Relaxed structures: BaVMnP2

Biaxial strain was applied to BaVMnP2 in the (001) plane. Positive strain is tensile. The atoms and the rest of the lattice relaxed, so that the only stress is the imposed one.

BaVMnP2 (I-4m2), -0.75% biaxial strain in the (001) plane, spin-polarized, relaxed in PBEsol (doubtful):
{"group": "I-4m2", "cell": {"a": 3.748, "c": 13.152}, "sites": [["Ba", "2a", 0, 0, 0], ["Mn", "2d", 0, 0.5, 0.75], ["P", "4e", 0, 0, 0.3556], ["V", "2c", 0, 0.5, 0.25]]}

BaVMnP2 (I-4m2), -1.5% biaxial strain in the (001) plane, spin-polarized, relaxed in PBEsol (doubtful):
{"group": "I-4m2", "cell": {"a": 3.719, "c": 13.249}, "sites": [["Ba", "2a", 0, 0, 0], ["Mn", "2d", 0, 0.5, 0.75], ["P", "4e", 0, 0, 0.3559], ["V", "2c", 0, 0.5, 0.25]]}

BaVMnP2 (I-4m2), -2.25% biaxial strain in the (001) plane, spin-polarized, relaxed in PBEsol:
{"group": "I-4m2", "cell": {"a": 3.691, "c": 13.349}, "sites": [["Ba", "2a", 0, 0, 0], ["Mn", "2d", 0, 0.5, 0.75], ["P", "4e", 0, 0, 0.3562], ["V", "2c", 0, 0.5, 0.25]]}

BaVMnP2 (I-4m2), -2.25% biaxial strain in the (001) plane, other dimensions held, spin-polarized, relaxed in PBEsol:
{"group": "I-4m2", "cell": {"a": 3.691, "c": 13.06}, "sites": [["Ba", "2a", 0, 0, 0], ["Mn", "2d", 0, 0.5, 0.75], ["P", "4e", 0, 0, 0.3571], ["V", "2c", 0, 0.5, 0.25]]}
